Relaxed structures: HgCdSe2

In HgCdSe2 at 1 GPa, every Cd atom was replaced by Mg or Zn. Each began in the structure of HgCdSe2, and the atoms and the lattice relaxed at 1 GPa within its symmetry.

HgCdSe2 (P3m1), at 1 GPa, relaxed in PBE+SOC (VASP):
{"group": "P3m1", "cell": {"a": 4.375, "c": 7.142}, "sites": [["Cd", "1b", "1/3", "2/3", 0.9983], ["Hg", "1c", "2/3", "1/3", 0.5006], ["Se", "1b", "1/3", "2/3", 0.3737], ["Se", "1c", "2/3", "1/3", 0.8774]]}

HgCdSe2 (P3m1), at 1 GPa, relaxed in LAK (VASP):
{"group": "P3m1", "cell": {"a": 4.41, "c": 7.206}, "sites": [["Cd", "1b", "1/3", "2/3", 0.9982], ["Hg", "1c", "2/3", "1/3", 0.5011], ["Se", "1b", "1/3", "2/3", 0.3725], ["Se", "1c", "2/3", "1/3", 0.8782]]}

HgMgSe2 (P3m1), at 1 GPa, relaxed in PBE (GPAW):
{"group": "P3m1", "cell": {"a": 4.317, "c": 6.988}, "sites": [["Hg", "1c", "2/3", "1/3", 0.5041], ["Mg", "1b", "1/3", "2/3", 0.993], ["Se", "1b", "1/3", "2/3", 0.3641], ["Se", "1c", "2/3", "1/3", 0.8888]]}

HgMgSe2 (P3m1), at 1 GPa, relaxed in PBE+SOC (VASP):
{"group": "P3m1", "cell": {"a": 4.314, "c": 6.976}, "sites": [["Hg", "1c", "2/3", "1/3", 0.5038], ["Mg", "1b", "1/3", "2/3", 0.9928], ["Se", "1b", "1/3", "2/3", 0.3649], ["Se", "1c", "2/3", "1/3", 0.8885]]}

HgMgSe2 (P3m1), at 1 GPa, relaxed in LAK (VASP):
{"group": "P3m1", "cell": {"a": 4.315, "c": 7.036}, "sites": [["Hg", "1c", "2/3", "1/3", 0.5059], ["Mg", "1b", "1/3", "2/3", 0.9938], ["Se", "1b", "1/3", "2/3", 0.3601], ["Se", "1c", "2/3", "1/3", 0.8902]]}

HgZnSe2 (P3m1), at 1 GPa, relaxed in PBE (GPAW):
{"group": "P3m1", "cell": {"a": 4.191, "c": 6.968}, "sites": [["Hg", "1c", "2/3", "1/3", 0.5099], ["Se", "1b", "1/3", "2/3", 0.351], ["Se", "1c", "2/3", "1/3", 0.8919], ["Zn", "1b", "1/3", "2/3", 0.9972]]}

HgZnSe2 (P3m1), at 1 GPa, relaxed in PBE+SOC (VASP):
{"group": "P3m1", "cell": {"a": 4.192, "c": 6.954}, "sites": [["Hg", "1c", "2/3", "1/3", 0.5095], ["Se", "1b", "1/3", "2/3", 0.3522], ["Se", "1c", "2/3", "1/3", 0.8914], ["Zn", "1b", "1/3", "2/3", 0.9968]]}

HgZnSe2 (P3m1), at 1 GPa, relaxed in LAK (VASP):
{"group": "P3m1", "cell": {"a": 4.204, "c": 7.028}, "sites": [["Hg", "1c", "2/3", "1/3", 0.5114], ["Se", "1b", "1/3", "2/3", 0.349], ["Se", "1c", "2/3", "1/3", 0.8917], ["Zn", "1b", "1/3", "2/3", 0.9979]]}
